Relaxed structures: AsSeBr

In AsSeBr, a fraction x of the Br atoms was replaced by I. Every composition used one cell of 12 atoms with 4 of these sites, and the atoms and the lattice relaxed.

As4Se4IBr3 (Cm), relaxed in rVV10 (our DFT code):
{"group": "Cm", "cell": {"a": 12.734, "b": 7.767, "c": 9.225, "beta": 131.97}, "sites": [["As", "2a", 0.0141, 0.5, 0.7756], ["As", "2a", 0.0149, 0, 0.7767], ["As", "4b", 0.2321, 0.2513, 0.2226], ["Br", "2a", 0.4572, 0.5, 0.3954], ["Br", "4b", 0.2902, 0.2468, 0.6021], ["I", "2a", 0.4757, 0, 0.4048], ["Se", "2a", 0.0424, 0.5, 0.0798], ["Se", "2a", 0.0432, 0, 0.0793], ["Se", "4b", 0.2039, 0.2498, 0.9195]]}

As4Se4IBr3 (Cm), relaxed in HSE06+D3(BJ) (our DFT code):
{"group": "Cm", "cell": {"a": 12.514, "b": 7.528, "c": 9.025, "beta": 132.65}, "sites": [["As", "2a", 0.0089, 0.5, 0.7735], ["As", "2a", 0.016, 0, 0.7788], ["As", "4b", 0.2342, 0.2522, 0.2224], ["Br", "2a", 0.4533, 0.5, 0.3857], ["Br", "4b", 0.2919, 0.2444, 0.6061], ["I", "2a", 0.4758, 0, 0.4067], ["Se", "2a", 0.044, 0.5, 0.0796], ["Se", "2a", 0.0446, 0, 0.0764], ["Se", "4b", 0.2026, 0.2495, 0.9212]]}

As2Se2IBr (Pm), relaxed in r2SCAN+D3(BJ) (our DFT code):
{"group": "Pm", "cell": {"a": 6.573, "b": 3.852, "c": 6.76, "beta": 91.12}, "sites": [["As", "1a", 0.4924, 0, 0.2219], ["As", "1b", 0.4974, 0.5, 0.7805], ["Br", "1b", 0.2349, 0.5, 0.3927], ["I", "1a", 0.7856, 0, 0.6026], ["Se", "1a", 0.2709, 0, 0.9207], ["Se", "1b", 0.7187, 0.5, 0.0817]]}

As2Se2IBr (Pm), relaxed in rVV10 (our DFT code):
{"group": "Pm", "cell": {"a": 6.443, "b": 3.922, "c": 6.919, "beta": 91.47}, "sites": [["As", "1a", 0.4994, 0, 0.2219], ["As", "1b", 0.4896, 0.5, 0.78], ["Br", "1b", 0.2323, 0.5, 0.3968], ["I", "1a", 0.7899, 0, 0.5995], ["Se", "1a", 0.2573, 0, 0.922], ["Se", "1b", 0.7315, 0.5, 0.0798]]}

As2Se2IBr (Pm), relaxed in HSE06+D3(BJ) (our DFT code):
{"group": "Pm", "cell": {"a": 6.324, "b": 3.797, "c": 6.68, "beta": 91.13}, "sites": [["As", "1a", 0.4964, 0, 0.2224], ["As", "1b", 0.4931, 0.5, 0.7797], ["Br", "1b", 0.2319, 0.5, 0.3937], ["I", "1a", 0.7892, 0, 0.6019], ["Se", "1a", 0.2611, 0, 0.9231], ["Se", "1b", 0.7283, 0.5, 0.0791]]}

As2Se2IBr (Pm), relaxed in LDA (CP2K):
{"group": "Pm", "cell": {"a": 6.366, "b": 3.799, "c": 6.669, "beta": 91.43}, "sites": [["As", "1a", 0.5002, 0, 0.2237], ["As", "1b", 0.4886, 0.5, 0.7771], ["Br", "1b", 0.2355, 0.5, 0.4005], ["I", "1a", 0.7872, 0, 0.5979], ["Se", "1a", 0.2588, 0, 0.9195], ["Se", "1b", 0.7297, 0.5, 0.0813]]}

As4Se4I3Br (Cm), relaxed in rVV10 (our DFT code):
{"group": "Cm", "cell": {"a": 13.178, "b": 7.89, "c": 9.37, "beta": 131.91}, "sites": [["As", "2a", 0.4803, 0, 0.2186], ["As", "2a", 0.4807, 0.5, 0.2187], ["As", "4b", 0.2664, 0.2514, 0.7806], ["Br", "2a", 0.0501, 0.5, 0.6106], ["I", "2a", 0.0343, 0, 0.6052], ["I", "4b", 0.214, 0.2478, 0.3936], ["Se", "2a", 0.4469, 0, 0.9166], ["Se", "2a", 0.4484, 0.5, 0.9168], ["Se", "4b", 0.2992, 0.2502, 0.0826]]}

As4Se4I3Br (Cm), relaxed in HSE06+D3(BJ) (our DFT code):
{"group": "Cm", "cell": {"a": 12.874, "b": 7.634, "c": 9.143, "beta": 132.54}, "sites": [["As", "2a", 0.4805, 0, 0.2179], ["As", "2a", 0.4831, 0.5, 0.2195], ["As", "4b", 0.2651, 0.252, 0.7803], ["Br", "2a", 0.0521, 0.5, 0.6154], ["I", "2a", 0.034, 0, 0.6032], ["I", "4b", 0.2132, 0.2477, 0.3928], ["Se", "2a", 0.4468, 0, 0.9188], ["Se", "2a", 0.4484, 0.5, 0.9179], ["Se", "4b", 0.2993, 0.2503, 0.0805]]}
